Relaxed structures: Mg3HfCo8

In Mg3HfCo8, one Co atom in 24 (site 2 of 4) was replaced by Ir or Au. All runs used one cell of 36 atoms, in which the atoms and the lattice relaxed.

Ir substituting for Co (site 2 of 4) in Mg3HfCo8 (P3m1), 1 in 24, spin-polarized, relaxed in PBEsol:
{"group": "P31m", "cell": {"a": 8.238, "c": 7.864}, "sites": [["Co", "1a", 0, 0, 0.5696], ["Co", "2b", "1/3", "2/3", 0.0704], ["Co", "2b", "1/3", "2/3", 0.5685], ["Co", "3c", 0, 0.173, 0.8147], ["Co", "3c", 0, 0.8267, 0.3271], ["Co", "6d", 0.1633, 0.6662, 0.3205], ["Co", "6d", 0.1635, 0.498, 0.8219], ["Hf", "3c", 0, 0.3349, 0.1406], ["Ir", "1a", 0, 0, 0.0697], ["Mg", "3c", 0, 0.334, 0.5145], ["Mg", "3c", 0, 0.6659, 0.9988], ["Mg", "3c", 0, 0.6662, 0.633]]}

Au substituting for Co (site 2 of 4) in Mg3HfCo8 (P3m1), 1 in 24, spin-polarized, relaxed in PBEsol:
{"group": "P31m", "cell": {"a": 8.255, "c": 7.902}, "sites": [["Au", "1a", 0, 0, 0.0686], ["Co", "1a", 0, 0, 0.5679], ["Co", "2b", "1/3", "2/3", 0.0699], ["Co", "2b", "1/3", "2/3", 0.5687], ["Co", "3c", 0, 0.1748, 0.8101], ["Co", "3c", 0, 0.8257, 0.3302], ["Co", "6d", 0.1638, 0.4984, 0.822], ["Co", "6d", 0.1639, 0.6663, 0.3205], ["Hf", "3c", 0, 0.3398, 0.1442], ["Mg", "3c", 0, 0.335, 0.515], ["Mg", "3c", 0, 0.6653, 0.9974], ["Mg", "3c", 0, 0.6656, 0.6325]]}
